Tetragonal ScTa2Sn4 from first principles

This crystal was built from ScV2Ga4 (I4/mmm) by replacing V by Ta, then replacing Ga by Sn.

Method
r2SCAN: meta-GGA DFT (our DFT code), gave the structure
HSE06: hybrid DFT (our DFT code), relaxed for itself
PBEsol: plane-wave DFT (our DFT code), relaxed for itself
HISS+SOC: hybrid DFT (our DFT code), at the r2SCAN geometry

Computing times, on virtual CPUs of a shared AMD EPYC server
Method | k-points | One run
r2SCAN (our DFT code) | 9×9×9 | 67 s on 1 CPU
r2SCAN (VASP) | 9×9×9 | not given
PBEsol (our DFT code) | 9×9×9 | 41 s on 1 CPU
MS-PBEl (VASP) | 9×9×9 | not given
r2SCAN+D3(BJ)-ATM (our DFT code) | 9×9×9 | 48 s on 1 CPU
HISS+SOC (our DFT code) | 7×7×7 | 2.9 min on 16 CPUs
HSE06 (our DFT code) | 7×7×7 | 29 s on 8 CPUs
One run is the wall time to compute the 7-atom cell from scratch, at fixed geometry with those k-points, plus any analysis of its bands, orbitals and charges, which differs between methods.

A machine-learned potential finds that this structure, once disturbed, distorts and gains at least 87 meV per atom. HSE06 tends to make a metal's bands too wide and its moments too large, so a GGA is often nearer to measurement. HISS+SOC tends to make a metal's bands too wide and its moments too large, so a GGA is often nearer to measurement. HISS is a doubly range-separated hybrid on PBE, with exact exchange only at middle range. The density of states is a broadened average over interpolated bands, and can be 20% or more from the value at the Fermi level itself.

Properties
Formation energy (eV/atom): r2SCAN gives 0.102, HSE06 gives 0.073, PBEsol gives 0.008
Volume per atom (Å³): r2SCAN gives 21.72, HSE06 gives 21.61, PBEsol gives 21.33
Density of states at E_F (states/eV per atom): r2SCAN gives 0.68, HSE06 gives 0.63, PBEsol gives 0.71, HISS+SOC gives 0.60
Highest phonon at Γ (cm⁻¹): HSE06 gives 203, PBEsol gives 201

It has no band gap in r2SCAN, and the states at the Fermi level are mainly Ta d and Sc d. It has none in HISS+SOC or HSE06 either.

Stability
At 0 K, PBEsol finds it unstable, with imaginary vibration at the zone centre (down to 30i cm⁻¹). In r2SCAN it is unstable against its elements.

Structure
data_ScTa2Sn4
_symmetry_space_group_name_H-M 'I4/mmm'
_symmetry_Int_Tables_number 139
_cell_length_a 7.228
_cell_length_b 7.228
_cell_length_c 5.821
_cell_angle_alpha 90
_cell_angle_beta 90
_cell_angle_gamma 90
loop_
_atom_site_label
_atom_site_fract_x
_atom_site_fract_y
_atom_site_fract_z
Sc1 0 0 0
Ta1 0 0.5 0.25
Sn1 0.2924 0.2924 0